Crystal record: Sn4Cd2SeTe5 (P3m1)

Sn4Cd2SeTe5 was built from Sn4Ge2SeTe5 (P3m1; itself made from Sn2GeTe3 by substitution) by replacing Ge by Cd.

How was it computed?
PBEsol: plane-wave DFT (our DFT code), gave the structure
PET-OMat-S: machine-learned potential, relaxed for itself
TASK: meta-GGA DFT (VASP), at the PBEsol geometry

Computing times, on virtual CPUs of a shared Intel Xeon server
Method | k-points | One run
PBEsol (our DFT code) | 8×8×2 | 2 min on 1 CPU
TASK (VASP) | 8×8×2 | not given
PET-OMat-S | n/a | under 1 s on 1 CPU
One run is the wall time to compute the 12-atom cell from scratch, at fixed geometry with those k-points, plus any analysis of its bands, orbitals and charges, which differs between methods.

TASK is a meta-GGA for band gaps, whose exchange depends strongly on the kinetic energy density, with LDA correlation. The density of states is a broadened average over interpolated bands, and can be 20% or more from the value at the Fermi level itself.

What does the calculation predict?
Formation energy (eV/atom): PBEsol gives −0.301, PET-OMat-S gives −0.315
Volume per atom (Å³): PBEsol gives 28.86, PET-OMat-S gives 30.63
Bulk modulus (GPa): PBEsol gives 51
Density of states within 0.4 eV of E_F (states/eV per atom): PBEsol gives 0.21, TASK gives 0.08
Shear modulus (GPa): PBEsol gives 21
Debye temperature from elasticity (K): PBEsol gives 189
Highest phonon at Γ (cm⁻¹): PBEsol gives 135, PET-OMat-S gives 129

It has no band gap in PBEsol.

What is known of its stability?
At 0 K, PBEsol finds no imaginary vibration at the zone centre, though PET-OMat-S finds a vibration that is very soft or unstable.

Where are the atoms?
The crystal is trigonal, P3m1 (No. 156), with a = 4.369 Å, c = 20.948 Å. Its sites are Cd 1a (0, 0, 0.2413), 1a (0, 0, 0.7511); Se 1b (1/3, 2/3, 0.1732); Sn 1b (1/3, 2/3, 0.4087), 1c (2/3, 1/3, 0.0953), 1b (1/3, 2/3, 0.9194), 1c (2/3, 1/3, 0.5835); Te 1c (2/3, 1/3, 0.3205), 1a (0, 0, 0.0073), 1b (1/3, 2/3, 0.6729), 1c (2/3, 1/3, 0.8303), 1a (0, 0, 0.4965).